Relaxed structures from a DFT study of Se on O's site in Si2ON2 (Cmc21)

They can include metastable forms and reference structures, such as a clean host or a free molecule. Learned potentials proposed many of the starting structures, and made any amorphous part.

A periodic cell (N32O15SeSi32, charge -3, atomic moments summing to 0.3 μB), relaxed in r2SCAN:
80
Lattice="8.8846 -5.5009 0 -8.8846 -5.5009 0 0 -5.5009 -9.712" pbc="T T T"
Si 1.215 -15.694 -9.7
Si -1.587 -10.221 -9.686
Si 1.609 -10.222 -9.688
Si -2.803 -7.424 -9.666
Si 2.821 -7.423 -9.667
Si -1.175 -15.678 -9.646
O 0.012 -9.967 -9.483
O -4.486 -12.692 -9.307
O 4.499 -12.697 -9.317
N -2.345 -14.437 -8.971
N 2.343 -14.449 -8.98
N -2.007 -11.7 -8.907
N 2.026 -11.705 -8.91
N -2.409 -8.933 -8.909
N 2.425 -8.93 -8.91
N -1.82 -6.211 -8.942
N 1.837 -6.206 -8.945
Si -1.585 -11.845 -7.262
Si 1.604 -11.849 -7.265
Si -6.067 -9.111 -7.334
Si -2.872 -9.083 -7.275
Si 2.891 -9.084 -7.276
Si 6.083 -9.105 -7.325
Si -1.542 -6.34 -7.259
Si 1.566 -6.342 -7.261
O -4.464 -9.374 -7.151
O 4.481 -9.374 -7.144
O 0.009 -12.079 -7.043
O 0.013 -6.703 -6.9
N -2.431 -13.123 -6.49
N 2.451 -13.13 -6.498
N -6.838 -10.382 -6.502
N -2.005 -10.352 -6.487
N 2.026 -10.356 -6.493
N 6.854 -10.381 -6.497
N -2.486 -7.596 -6.505
N 2.51 -7.595 -6.508
Si 1.573 -4.713 -4.851
O 0.013 -4.288 -4.94
Si -1.58 -10.191 -4.824
Si 1.608 -10.195 -4.83
Si -6.037 -7.48 -4.83
Si 6.066 -7.472 -4.821
Si -2.858 -7.441 -4.827
Si 2.888 -7.441 -4.832
Si -1.548 -4.711 -4.85
O 0.015 -9.913 -4.676
O -4.455 -7.182 -4.635
O 4.482 -7.176 -4.63
N -1.949 -11.696 -4.062
N 1.976 -11.704 -4.076
N -2.468 -8.943 -4.066
N 2.503 -8.947 -4.077
N -1.965 -6.196 -4.091
N 1.991 -6.199 -4.096
N -6.434 -8.961 -4.048
N 6.47 -8.954 -4.045
O 0.016 -5.465 -2.659
Si -2.851 -9.07 -2.368
Si 2.892 -9.071 -2.383
Si -7.284 -6.328 -2.392
Si -1.442 -6.315 -2.408
Si 1.471 -6.315 -2.412
Si 7.321 -6.316 -2.377
Si -2.855 -3.617 -2.382
Si 2.896 -3.625 -2.383
O -4.418 -9.481 -2.25
O 4.459 -9.468 -2.256
O 0.018 -12.205 -2.226
Se 0.018 -7.95 -1.717
N -2.742 -7.49 -1.691
N 2.768 -7.496 -1.699
N -1.911 -10.323 -1.614
N 1.969 -10.335 -1.641
N -6.362 -7.591 -1.642
N 6.395 -7.584 -1.638
N -2.096 -4.882 -1.562
N 2.128 -4.885 -1.562
Si -2.909 -7.453 0
Si 2.922 -7.459 -0.008

A periodic cell (N64O31SeSi64), relaxed in r2SCAN:
160
Lattice="-8.8846 0 9.712 8.8846 0 9.712 -8.8846 11.0019 0" pbc="T T T"
N -6.377 7.56 0.75
Si -2.98 1.927 2.448
Si -1.581 4.669 2.423
Si -6.019 7.432 2.428
Si -7.3 10.199 2.412
O -8.885 9.912 2.645
O -4.447 7.111 2.675
N -2.01 0.689 3.166
N 2.011 0.689 3.166
N -2.519 3.432 3.169
N -6.944 6.197 3.187
N -6.401 8.941 3.177
Si -1.581 0.836 4.826
Si 1.581 0.836 4.826
Si -6.015 3.588 4.85
Si -2.869 3.586 4.848
Si -1.573 6.337 4.841
Si -11.749 9.086 4.85
Si -6.02 9.087 4.85
Si -7.313 6.333 4.863
O 0 1.146 5.024
O -4.441 3.909 5.097
O -8.884 6.657 5.11
O -4.446 9.41 5.096
N -6.379 2.072 5.598
N -2.472 2.084 5.602
N 2.471 2.085 5.602
N -6.939 4.822 5.616
N -1.944 4.829 5.597
N -6.389 7.578 5.61
N -2.504 7.572 5.6
N -10.827 10.333 5.601
N -6.942 10.332 5.601
Si -5.969 1.937 7.259
Si -2.828 1.934 7.275
Si 2.827 1.934 7.274
Si -7.31 4.662 7.291
Si -1.569 4.685 7.268
Si 1.569 4.686 7.268
Si -11.747 7.423 7.284
Si -6.022 7.424 7.284
Si -2.874 7.42 7.271
Si -10.454 10.178 7.274
Si -7.316 10.178 7.274
Si -1.586 10.181 7.288
O -4.399 1.625 7.501
O 4.399 1.626 7.501
O -8.885 4.334 7.524
O 0 4.371 7.505
O -4.447 7.104 7.524
O -8.885 9.842 7.51
N -6.827 0.662 8.031
N -1.923 0.686 8.037
N 1.922 0.686 8.037
N -6.349 3.435 8.04
N -2.452 3.431 8.037
N 2.453 3.432 8.037
N -10.825 6.178 8.041
N -6.944 6.177 8.041
N -1.948 6.184 8.033
N 1.949 6.184 8.033
N -11.375 8.936 8.031
N -6.394 8.936 8.031
N -2.49 8.92 8.034
Si -1.57 0.833 9.714
Si 1.571 0.833 9.715
Si -7.06 0.857 9.715
Si 7.06 0.858 9.715
Si -5.905 3.606 9.703
Si -2.818 3.602 9.707
Si 2.818 3.602 9.707
Si 5.905 3.607 9.703
Si -10.462 6.309 9.716
Si -7.306 6.308 9.716
Si -1.561 6.339 9.702
Si 1.561 6.339 9.702
Si -14.881 9.056 9.7
Si -11.74 9.076 9.704
Si -6.029 9.076 9.704
Si -2.888 9.056 9.7
O -4.362 4.06 9.906
O 4.362 4.061 9.907
O 0 6.724 9.932
O -13.314 9.399 9.939
O -4.455 9.4 9.938
O 0 1.167 9.973
O -8.884 6.602 9.978
Se -8.885 1.96 10.279
N -6.031 2.043 10.446
N 6.03 2.043 10.445
N -2.506 2.077 10.47
N 2.506 2.078 10.47
N -10.861 4.795 10.465
N -6.908 4.795 10.465
N -1.871 4.822 10.465
N 1.871 4.822 10.465
N -11.376 7.567 10.465
N -6.393 7.567 10.465
N -2.508 7.56 10.462
N -15.782 10.318 10.454
N -10.825 10.323 10.465
N -6.945 10.322 10.465
N -1.987 10.318 10.454
Si -7.304 4.669 12.135
Si -1.556 4.693 12.148
Si 1.556 4.693 12.148
Si -11.759 7.429 12.137
Si -6.01 7.429 12.137
Si -2.865 7.432 12.14
Si -10.446 10.17 12.138
Si -7.324 10.17 12.138
Si -1.585 10.199 12.124
Si -5.905 1.927 12.16
Si -2.821 1.932 12.158
Si 2.821 1.932 12.158
O -8.885 4.399 12.405
O 0 4.359 12.439
O -4.437 7.111 12.388
O -8.885 9.796 12.373
O -4.364 1.594 12.532
O 4.364 1.594 12.532
N -1.878 0.691 12.89
N 1.878 0.691 12.89
N -6.365 3.432 12.882
N -2.481 3.452 12.893
N 2.481 3.453 12.893
N -10.838 6.184 12.885
N -6.931 6.184 12.885
N -1.94 6.197 12.899
N -11.393 8.943 12.888
N -6.376 8.943 12.888
N -2.483 8.941 12.889
Si -1.562 0.83 14.576
Si 1.562 0.83 14.576
Si -6.015 3.586 14.56
Si -2.869 3.588 14.562
Si -7.311 6.337 14.554
Si -1.571 6.333 14.575
Si -11.759 9.084 14.563
Si -6.01 9.084 14.563
O -4.443 3.908 14.809
O -8.884 6.665 14.799
O -4.438 9.41 14.808
O 0 1.165 14.868
N -2.505 2.073 15.311
N -6.94 4.829 15.31
N -1.946 4.822 15.328
N -6.381 7.572 15.312
N -2.495 7.578 15.322
N -10.824 10.318 15.32
N -6.945 10.318 15.32
Si -2.917 1.937 16.971
Si -1.576 4.663 17.003
Si -6.01 7.42 16.983
Si -7.299 10.181 17
O -4.437 7.103 17.235
O -8.885 9.935 17.263
N -2.058 0.663 17.743
N -6.394 8.921 17.746
N -2.537 3.435 17.752

A periodic cell (N64O31SeSi64, charge +2), relaxed in r2SCAN:
160
Lattice="-8.8846 0 9.712 8.8846 0 9.712 -8.8846 11.0019 0" pbc="T T T"
N -2.388 2.109 0.787
N -6.386 7.551 0.765
Si -6.021 7.411 2.443
Si -2.854 1.935 2.508
Si -1.578 4.721 2.46
Si -10.462 10.164 2.465
Si -7.307 10.165 2.465
O -8.884 9.855 2.645
O -4.451 7.098 2.683
N -1.948 0.673 3.209
N 1.949 0.674 3.209
N -2.478 3.447 3.202
N -6.954 6.178 3.188
N -6.386 8.927 3.195
Si -6.009 3.591 4.848
Si -1.568 0.824 4.888
Si 1.57 0.824 4.888
Si -2.862 3.594 4.882
Si -7.315 6.332 4.862
Si -1.57 6.348 4.872
Si -11.756 9.076 4.873
Si -6.012 9.076 4.872
O 0.001 1.165 5.113
O -4.437 3.908 5.105
O -8.884 6.659 5.12
O -4.445 9.421 5.114
N -6.381 2.075 5.602
N -2.505 2.07 5.617
N 2.506 2.07 5.617
N -6.941 4.819 5.611
N -1.933 4.831 5.622
N -6.378 7.565 5.617
N -2.506 7.58 5.62
N -10.819 10.313 5.621
N -6.949 10.313 5.62
Si -2.862 1.921 7.294
Si 2.863 1.921 7.294
Si -5.99 1.952 7.256
Si -7.32 4.686 7.277
Si -1.566 4.673 7.294
Si 1.567 4.673 7.294
Si -11.758 7.423 7.291
Si -6.011 7.423 7.291
Si -2.873 7.409 7.286
Si -1.575 10.143 7.261
Si -10.452 10.165 7.295
Si -7.316 10.165 7.295
O -8.884 4.346 7.531
O 0 4.336 7.548
O -4.441 7.09 7.549
O -8.884 9.835 7.547
O -4.441 1.6 7.552
O 4.441 1.6 7.552
N -6.906 0.671 8.019
N -1.939 0.679 8.04
N 1.94 0.679 8.04
N -6.39 3.438 8.04
N -2.509 3.436 8.04
N 2.51 3.437 8.04
N -10.827 6.183 8.049
N -6.941 6.182 8.049
N -1.936 6.183 8.044
N 1.937 6.183 8.045
N -11.391 8.933 8.045
N -6.376 8.933 8.044
N -2.493 8.923 8.044
Si -7.082 0.735 9.67
Si 7.096 0.734 9.669
Si -1.564 0.822 9.711
Si 1.565 0.822 9.711
Si -2.857 3.566 9.714
Si 2.858 3.565 9.714
Si -11.75 3.652 9.691
Si -6.018 3.651 9.692
Si -1.567 6.315 9.716
Si 1.568 6.315 9.716
Si -10.453 6.356 9.718
Si -7.315 6.355 9.718
Si -14.879 9.024 9.708
Si -2.889 9.024 9.708
Si -11.753 9.084 9.717
Si -6.015 9.084 9.717
O 0.001 1.157 9.965
O -4.45 3.834 9.986
O 4.452 3.832 9.987
O 0.001 6.647 9.973
O -8.884 6.674 9.97
O -13.332 9.417 9.964
O -4.437 9.416 9.964
N -6.49 2.108 10.498
N -2.493 2.06 10.462
N 2.493 2.06 10.461
Se -8.897 2.184 10.503
N -10.824 4.84 10.487
N -6.946 4.839 10.487
N -1.951 4.812 10.471
N 1.953 4.812 10.471
N -11.397 7.574 10.474
N -6.371 7.574 10.475
N -2.498 7.551 10.477
N -15.816 10.29 10.48
N -10.826 10.32 10.469
N -6.942 10.319 10.469
N -1.952 10.29 10.48
Si -2.865 1.924 12.129
Si 2.866 1.924 12.128
Si -1.569 4.666 12.143
Si 1.57 4.666 12.143
Si -11.769 7.44 12.149
Si -5.999 7.44 12.149
Si -10.456 10.176 12.142
Si -7.312 10.176 12.142
Si -6.029 1.936 12.219
Si -7.307 4.72 12.172
Si -2.863 7.411 12.155
O -4.46 1.6 12.307
O 4.462 1.6 12.304
O 0.001 4.328 12.386
O -8.885 4.44 12.435
O -4.433 7.098 12.395
O -8.884 9.86 12.401
N -1.956 0.685 12.895
N 1.958 0.685 12.895
N -6.405 3.447 12.914
N -2.515 3.433 12.889
N 2.517 3.433 12.889
N -10.847 6.21 12.917
N -6.921 6.209 12.917
N -1.929 6.178 12.9
N -11.396 8.947 12.896
N -6.372 8.947 12.897
N -2.498 8.927 12.907
Si -1.569 0.834 14.561
Si 1.571 0.834 14.56
Si -6.022 3.594 14.594
Si -2.874 3.591 14.56
Si -7.313 6.347 14.584
Si -1.568 6.332 14.574
Si -11.764 9.084 14.567
Si -6.004 9.084 14.568
O 0.001 1.161 14.819
O -4.446 3.909 14.817
O -8.884 6.678 14.823
O -4.438 9.421 14.827
N -2.502 2.075 15.315
N -6.951 4.83 15.334
N -1.943 4.82 15.323
N -6.378 7.58 15.332
N -2.505 7.564 15.33
N -10.821 10.322 15.316
N -6.946 10.322 15.317
Si -2.893 1.951 16.968
Si -1.564 4.686 16.989
Si -6.01 7.41 16.998
Si -7.31 10.143 16.974
O -4.442 7.09 17.261
O -8.885 9.892 17.272
N -1.978 0.67 17.73
N -2.494 3.438 17.752
N -6.391 8.924 17.756

A periodic cell (N64O31SeSi64, charge -2), relaxed in r2SCAN:
160
Lattice="-8.8846 0 9.712 8.8846 0 9.712 -8.8846 11.0019 0" pbc="T T T"
N -6.401 7.58 0.744
Se -0.004 1.958 1.761
Si -2.879 1.891 2.359
Si -1.58 4.674 2.429
Si -6.047 7.432 2.418
Si -10.444 10.195 2.44
Si -7.326 10.194 2.44
O -4.475 7.113 2.659
O -8.885 9.889 2.823
N -2.14 0.601 3.25
N 2.139 0.601 3.249
N -2.491 3.409 3.162
N -6.955 6.181 3.182
N -6.42 8.914 3.189
Si -1.595 0.808 4.848
Si 1.595 0.807 4.848
Si -2.86 3.561 4.833
Si -1.581 6.327 4.839
Si -6.01 3.571 4.86
Si -7.311 6.326 4.859
Si -11.742 9.078 4.851
Si -6.027 9.077 4.851
O 0 1.102 5.041
O -4.433 3.896 5.087
O -8.884 6.648 5.111
O -4.45 9.39 5.092
N -6.381 2.067 5.612
N -2.475 2.073 5.623
N 2.475 2.072 5.623
N -6.934 4.819 5.611
N -1.944 4.816 5.599
N -6.387 7.565 5.617
N -2.492 7.573 5.612
N -10.826 10.307 5.638
N -6.943 10.306 5.637
Si -6.035 1.896 7.308
Si -2.873 1.926 7.284
Si 2.874 1.925 7.284
Si -7.305 4.668 7.287
Si -1.575 4.675 7.271
Si 1.575 4.674 7.271
Si -11.759 7.423 7.29
Si -6.01 7.422 7.289
Si -2.861 7.442 7.288
Si -10.459 10.17 7.302
Si -7.31 10.169 7.302
O -4.442 1.598 7.514
O 4.443 1.597 7.514
O -8.885 4.359 7.516
O 0 4.354 7.518
O -4.435 7.102 7.526
O -8.885 9.844 7.567
N -6.989 0.687 8.026
N -1.942 0.685 8.046
N 1.943 0.684 8.046
N -6.375 3.436 8.027
N -2.493 3.436 8.037
N 2.493 3.435 8.037
N -10.83 6.184 8.042
N -6.939 6.183 8.042
N -1.942 6.186 8.031
N 1.943 6.185 8.031
N -2.492 8.948 8.038
N -11.398 8.934 8.05
N -6.371 8.933 8.05
Si -1.578 0.827 9.717
Si 1.579 0.826 9.717
Si -7.661 0.863 9.731
Si 7.662 0.865 9.734
Si -5.995 3.526 9.708
Si 5.993 3.527 9.708
Si -2.87 3.592 9.709
Si 2.87 3.592 9.709
Si -10.463 6.311 9.721
Si -7.306 6.31 9.72
Si -1.573 6.338 9.704
Si 1.573 6.337 9.704
Si -14.957 9.128 9.722
Si -11.791 9.08 9.72
Si -5.978 9.079 9.72
Si -2.812 9.129 9.722
O -4.43 3.956 9.943
O 4.429 3.959 9.943
O 0 6.658 9.942
O 0.001 1.123 9.967
O -8.884 6.646 9.958
O -13.362 9.415 9.97
O -4.407 9.414 9.969
N -6.245 1.973 10.357
N 6.241 1.974 10.357
N -2.479 2.086 10.465
N 2.48 2.086 10.464
N -10.831 4.794 10.464
N -6.938 4.793 10.464
N -1.934 4.827 10.464
N 1.932 4.826 10.463
N -11.4 7.564 10.464
N -6.369 7.563 10.464
N -2.483 7.581 10.456
N -15.93 10.318 10.472
N -10.85 10.32 10.469
N -6.92 10.319 10.469
N -1.839 10.319 10.472
Si -6.007 1.89 12.07
Si -2.856 1.935 12.137
Si 2.856 1.935 12.137
Si -7.305 4.674 12.141
Si -1.57 4.677 12.138
Si 1.568 4.676 12.137
Si -11.787 7.425 12.137
Si -5.982 7.424 12.137
Si -2.838 7.433 12.13
Si -10.463 10.175 12.14
Si -7.307 10.174 12.139
O -4.418 1.645 12.376
O 4.417 1.646 12.379
O -0.001 4.34 12.377
O -4.41 7.113 12.37
O -8.885 9.842 12.365
O -8.885 4.633 12.5
N -1.932 0.688 12.889
N 1.932 0.687 12.889
N -6.395 3.408 12.874
N -2.482 3.439 12.901
N 2.481 3.439 12.9
N -10.909 6.176 12.901
N -6.859 6.175 12.901
N -1.929 6.182 12.895
N -11.394 8.934 12.889
N -6.376 8.934 12.889
N -2.464 8.914 12.901
Si -6.025 3.56 14.545
Si -1.577 0.83 14.572
Si 1.577 0.83 14.571
Si -2.875 3.571 14.573
Si -7.303 6.327 14.551
Si -1.573 6.327 14.572
Si -11.757 9.08 14.567
Si -6.012 9.079 14.566
O 0 1.151 14.803
O -4.451 3.895 14.798
O -8.884 6.657 14.765
O -4.435 9.39 14.804
N -2.503 2.068 15.324
N -6.94 4.815 15.311
N -1.951 4.82 15.323
N -6.392 7.572 15.324
N -2.497 7.566 15.33
N -10.838 10.321 15.31
N -6.932 10.32 15.309
Si -2.849 1.897 17.021
Si -1.581 4.669 16.999
Si -6.023 7.441 17
Si -10.443 10.196 16.994
Si -7.325 10.195 16.993
O -4.449 7.102 17.237
O -8.884 9.774 17.157
N -1.893 0.689 17.739
N -2.511 3.437 17.739
N -6.391 8.947 17.749

A periodic cell (N64O31SeSi64, charge -3, atomic moments summing to 0.6 μB), relaxed in r2SCAN:
160
Lattice="-8.8846 0 9.712 8.8846 0 9.712 -8.8846 11.0019 0" pbc="T T T"
N -6.387 7.569 0.738
Si -2.929 1.916 2.387
Si -1.443 4.51 2.409
Si -6.029 7.435 2.412
Si -7.309 10.197 2.402
O -4.462 7.12 2.644
O -8.885 9.915 2.713
N -2.031 0.662 3.183
N 2.031 0.661 3.184
N -2.577 3.416 3.186
N -6.945 6.186 3.18
N -6.416 8.927 3.179
Si -1.587 0.835 4.823
Si 1.587 0.834 4.823
Si -2.887 3.578 4.841
Si -1.551 6.302 4.789
Si -11.746 9.081 4.841
Si -6.023 9.082 4.841
Si -6.021 3.57 4.869
Si -7.311 6.327 4.856
O 0 1.136 5.042
O -4.458 3.899 5.148
O -8.884 6.662 5.091
O -4.445 9.389 5.082
N -6.391 2.06 5.61
N -2.49 2.071 5.612
N 2.49 2.071 5.613
N -6.951 4.819 5.613
N -1.957 4.817 5.601
N -2.496 7.547 5.587
N -6.391 7.572 5.608
N -10.829 10.325 5.605
N -6.94 10.324 5.606
Si -6.025 1.906 7.303
Si -2.866 1.926 7.276
Si 2.866 1.926 7.276
Si -7.306 4.668 7.299
Si -1.573 4.678 7.258
Si 1.574 4.678 7.259
Si -11.751 7.424 7.282
Si -6.017 7.424 7.282
Si -2.862 7.423 7.26
Si -10.46 10.18 7.275
Si -7.309 10.179 7.275
Si -1.569 10.182 7.278
O -4.435 1.602 7.511
O 4.435 1.602 7.511
O -8.885 4.352 7.514
O 0 4.366 7.513
O -4.441 7.103 7.51
O -8.884 9.856 7.521
N -6.954 0.674 8.017
N -1.941 0.683 8.038
N 1.942 0.683 8.039
N -6.364 3.437 8.035
N -2.462 3.423 8.035
N 2.463 3.423 8.036
N -10.82 6.193 8.034
N -6.949 6.192 8.034
N -1.951 6.178 8.031
N 1.952 6.178 8.031
N -11.383 8.94 8.03
N -6.385 8.94 8.03
N -2.496 8.928 8.023
Si -1.576 0.829 9.712
Si 1.578 0.829 9.712
Si -7.537 0.897 9.724
Si 7.537 0.898 9.724
Si -5.961 3.564 9.724
Si -2.84 3.589 9.704
Si 2.84 3.589 9.704
Si 5.961 3.565 9.724
Si -10.478 6.304 9.73
Si -7.29 6.304 9.73
Si -1.571 6.336 9.699
Si 1.571 6.336 9.699
Si -14.922 9.106 9.703
Si -11.762 9.081 9.707
Si -6.006 9.081 9.707
Si -2.847 9.106 9.703
O 0.001 1.143 9.95
O -4.386 3.981 9.906
O 4.386 3.982 9.906
O 0 6.68 9.932
O -13.334 9.404 9.931
O -4.435 9.404 9.931
O -8.884 6.587 9.963
N -6.143 1.997 10.4
N 6.142 1.997 10.4
N -2.496 7.569 10.45
N -2.479 2.08 10.474
N 2.48 2.081 10.474
N -1.898 4.819 10.464
N 1.898 4.819 10.463
N -10.951 4.86 10.479
N -6.818 4.859 10.479
N -11.374 7.589 10.457
N -6.395 7.588 10.456
N -15.848 10.315 10.456
N -10.837 10.326 10.463
N -6.932 10.326 10.463
N -1.921 10.316 10.456
Se -8.885 2.784 11.117
Si -5.956 1.915 12.099
Si -7.441 4.51 12.122
Si -1.568 4.678 12.143
Si 1.568 4.678 12.143
Si -11.755 7.382 12.129
Si -6.014 7.382 12.128
Si -2.855 7.435 12.123
Si -10.459 10.158 12.136
Si -7.31 10.157 12.136
Si -1.575 10.198 12.114
Si -2.845 1.92 12.152
Si 2.845 1.92 12.152
O 0 4.348 12.41
O -4.422 7.12 12.356
O -8.885 9.812 12.353
O -4.388 1.571 12.454
O 4.389 1.572 12.455
N -1.898 0.68 12.888
N 1.899 0.679 12.888
N -6.308 3.415 12.898
N -2.484 3.436 12.903
N 2.485 3.437 12.903
N -10.882 6.135 12.863
N -6.886 6.134 12.863
N -1.939 6.187 12.891
N -11.392 8.921 12.878
N -6.377 8.921 12.878
N -2.468 8.927 12.89
O -8.884 4.742 12.963
Si -7.332 6.301 14.501
Si -1.571 0.814 14.575
Si 1.572 0.814 14.575
Si -5.998 3.577 14.553
Si -2.863 3.57 14.581
Si -1.573 6.327 14.568
Si -11.751 9.055 14.553
Si -6.017 9.055 14.553
O 0.001 1.139 14.83
O -8.884 6.703 14.841
O -4.439 9.389 14.794
O -4.426 3.898 14.86
N -2.493 2.06 15.323
N -6.927 4.817 15.314
N -1.934 4.819 15.324
N -6.388 7.546 15.299
N -2.493 7.572 15.32
N -10.834 10.303 15.305
N -6.934 10.302 15.305
Si -2.859 1.906 17.015
Si -1.579 4.668 17.011
Si -6.022 7.423 16.972
Si -7.315 10.182 16.991
O -4.443 7.103 17.222
O -8.885 9.803 17.185
N -1.93 0.674 17.729
N -2.521 3.438 17.747
N -6.388 8.928 17.735

A periodic cell (N64O31SeSi64, charge -1, atomic moments summing to 0.5 μB), relaxed in r2SCAN:
160
Lattice="-8.8846 0 9.712 8.8846 0 9.712 -8.8846 11.0019 0" pbc="T T T"
N -6.365 7.541 0.743
Si -2.988 1.936 2.438
Si -1.574 4.652 2.419
Si -6.02 7.42 2.422
Si -7.297 10.177 2.412
O -4.445 7.109 2.671
O -8.888 9.913 2.674
N -2.052 0.68 3.187
N 2.025 0.654 3.182
N -2.535 3.441 3.177
N -6.946 6.182 3.182
N -6.413 8.91 3.192
Si -1.587 0.841 4.828
Si 1.582 0.815 4.825
Si -6.017 3.576 4.846
Si -1.566 6.338 4.836
Si -11.741 9.091 4.849
Si -2.875 3.594 4.853
Si -7.312 6.319 4.859
Si -6.023 9.068 4.853
O 0 1.135 5.02
O -4.448 3.916 5.106
O -8.882 6.653 5.106
O -4.449 9.397 5.099
N -6.364 2.059 5.583
N -2.46 2.098 5.611
N 2.479 2.061 5.603
N -6.95 4.807 5.609
N -1.948 4.838 5.604
N -6.382 7.556 5.614
N -2.485 7.581 5.605
N -10.829 10.338 5.61
N -6.946 10.312 5.608
Si -5.963 1.909 7.255
Si -2.819 1.945 7.28
Si 2.852 1.916 7.271
Si -7.311 4.644 7.285
Si -1.565 4.694 7.272
Si 1.576 4.669 7.26
Si -11.742 7.429 7.284
Si -6.014 7.407 7.286
Si -2.861 7.438 7.277
Si -10.449 10.184 7.278
Si -7.309 10.165 7.279
Si -1.559 10.197 7.301
O -4.384 1.641 7.501
O 4.426 1.598 7.493
O -8.892 4.335 7.52
O 0.004 4.368 7.504
O -4.434 7.109 7.526
O -8.881 9.841 7.523
N -6.808 0.638 7.982
N -1.909 0.695 8.039
N 1.944 0.67 8.04
N -6.364 3.413 8.024
N -2.453 3.445 8.045
N 2.46 3.412 8.031
N -10.819 6.187 8.042
N -6.936 6.16 8.037
N -1.94 6.197 8.035
N 1.957 6.168 8.027
N -11.369 8.94 8.034
N -6.393 8.919 8.034
N -2.489 8.944 8.039
Si -7.335 0.802 9.665
Si -1.556 0.837 9.716
Si 1.589 0.823 9.716
Si -5.957 3.533 9.7
Si -2.841 3.598 9.711
Si 2.818 3.598 9.703
Si 5.882 3.606 9.711
Si -10.463 6.307 9.721
Si -7.303 6.286 9.713
Si -1.561 6.347 9.706
Si 1.568 6.329 9.697
Si -14.883 9.064 9.709
Si -11.734 9.079 9.708
Si -6.022 9.061 9.705
Si -2.872 9.085 9.708
Si 7.109 0.92 9.763
O -4.401 3.979 9.924
O 4.346 4.107 9.892
O 0.005 6.707 9.931
O -13.305 9.379 9.937
O -4.451 9.39 9.942
O 0.018 1.158 9.972
O -8.88 6.593 9.971
N -6.151 1.977 10.398
N 5.906 2.025 10.421
N -2.48 2.084 10.471
N 2.52 2.071 10.47
N -10.889 4.809 10.471
N -6.917 4.775 10.461
N -1.909 4.835 10.468
N 1.852 4.804 10.457
N -6.387 7.548 10.458
N -11.359 7.576 10.47
N -2.489 7.581 10.463
N -15.769 10.29 10.483
N -10.82 10.329 10.467
N -6.939 10.309 10.464
N -1.98 10.345 10.461
Se -9.032 2.102 10.65
Si -5.95 1.888 12.099
Si -2.837 1.931 12.149
Si -7.295 4.661 12.135
Si -1.574 4.69 12.146
Si 1.544 4.683 12.141
Si -11.756 7.427 12.139
Si -5.995 7.418 12.128
Si -2.85 7.441 12.137
Si -10.45 10.173 12.142
Si -7.321 10.161 12.136
Si -1.58 10.214 12.128
Si 2.826 1.927 12.162
O -0.016 4.352 12.425
O -4.421 7.112 12.372
O -8.887 9.8 12.372
O -4.388 1.593 12.455
O -8.875 4.476 12.463
O 4.359 1.608 12.571
N -1.894 0.693 12.895
N 1.879 0.682 12.881
N -6.381 3.398 12.867
N -2.492 3.447 12.896
N 2.468 3.447 12.889
N -10.847 6.18 12.887
N -6.892 6.169 12.886
N -1.938 6.196 12.9
N -11.392 8.944 12.896
N -6.373 8.929 12.877
N -2.473 8.943 12.892
Si -6.021 3.556 14.543
Si -7.299 6.321 14.548
Si -1.56 0.835 14.579
Si 1.573 0.816 14.571
Si -2.872 3.585 14.567
Si -1.57 6.334 14.575
Si -11.755 9.092 14.572
Si -6.005 9.067 14.552
O -4.45 3.89 14.803
O -8.873 6.658 14.787
O -4.434 9.397 14.799
O 0.008 1.155 14.851
N -2.488 2.081 15.323
N -6.938 4.807 15.3
N -1.956 4.828 15.331
N -6.37 7.556 15.309
N -2.485 7.583 15.324
N -10.84 10.337 15.334
N -6.942 10.296 15.293
Si -2.885 1.936 16.992
Si -1.583 4.668 17.009
Si -6.005 7.413 16.986
Si -7.287 10.17 16.982
O -4.429 7.093 17.229
O -8.871 9.861 17.194
N -6.384 8.909 17.745
N -1.97 0.699 17.769
N -2.547 3.448 17.758

A periodic cell (N32O15SeSi32, charge +2), relaxed in r2SCAN:
80
Lattice="8.8846 -5.5009 0 -8.8846 -5.5009 0 0 -5.5009 -9.712" pbc="T T T"
Si 3.004 -12.799 -9.708
Si -6.864 -10.122 -9.577
O -4.417 -12.691 -9.548
O 4.566 -12.436 -9.519
O -0.047 -9.884 -9.478
N -2.452 -14.507 -9.006
N -1.92 -11.775 -8.997
N 1.987 -11.65 -8.954
N -2.561 -9.03 -8.989
N -1.818 -6.29 -9.028
N -6.802 -11.638 -8.914
N 2.43 -8.901 -8.947
N -6.041 -8.849 -8.904
Si -1.539 -11.902 -7.32
Si 1.594 -11.805 -7.281
Si -2.814 -9.138 -7.289
Si 2.864 -9.061 -7.289
Si 6.022 -9.146 -7.311
Si -1.509 -6.377 -7.319
Si -5.881 -9.008 -7.184
Si 1.641 -6.282 -7.247
O 0.038 -12.231 -7.086
O 4.438 -9.447 -7.142
O 0.074 -6.631 -7.079
O -4.359 -9.426 -6.864
N -2.491 -13.14 -6.579
N -1.878 -10.386 -6.578
N 6.948 -10.383 -6.581
N -2.43 -7.616 -6.577
N 2.565 -12.994 -6.509
N 1.912 -10.277 -6.522
N -6.914 -10.24 -6.545
N 2.56 -7.532 -6.533
Si -1.582 -10.242 -4.894
Si 1.538 -10.113 -4.857
Si -2.858 -7.471 -4.912
Si 6.009 -7.509 -4.91
Si 2.886 -7.36 -4.864
Si -1.577 -4.741 -4.899
Si 1.558 -4.601 -4.871
Si -5.994 -7.34 -4.83
O -0.024 -4.343 -4.65
O -0.035 -9.855 -4.562
O -4.409 -7.077 -4.609
O 4.463 -7.131 -4.595
N -1.917 -11.785 -4.187
N -2.566 -9.017 -4.178
N 6.323 -9.038 -4.155
N -1.895 -6.264 -4.154
N 1.967 -11.591 -4.056
N -6.466 -8.83 -4.101
N 2.428 -8.847 -4.098
N 1.998 -6.095 -4.114
Si -2.984 -9.121 -2.528
Si 2.885 -8.954 -2.474
Si -1.543 -6.404 -2.486
Si 7.2 -6.431 -2.513
Si -2.908 -3.704 -2.479
Si -7.411 -6.308 -2.437
Si 1.601 -6.257 -2.449
Si 2.77 -3.496 -2.44
O -0.091 -12.019 -2.169
O 4.374 -9.502 -2.191
O -4.549 -9.259 -2.197
O 0.043 -6.651 -2.234
N -2.292 -10.503 -1.771
N -2.421 -7.686 -1.727
N 6.394 -7.716 -1.723
N -6.478 -7.487 -1.65
N 2.571 -7.481 -1.666
N -1.997 -4.933 -1.705
N 1.897 -4.754 -1.673
N 1.829 -10.191 -1.62
Se 0.173 -9.153 -0.632
Si 7.037 -4.833 -0.159
Si -2.842 -7.478 -0.072
Si -1.603 -4.754 -0.037
Si 1.532 -4.652 0.001
Si -2.822 -2.019 -0.047
Si 2.88 -1.95 -0.007
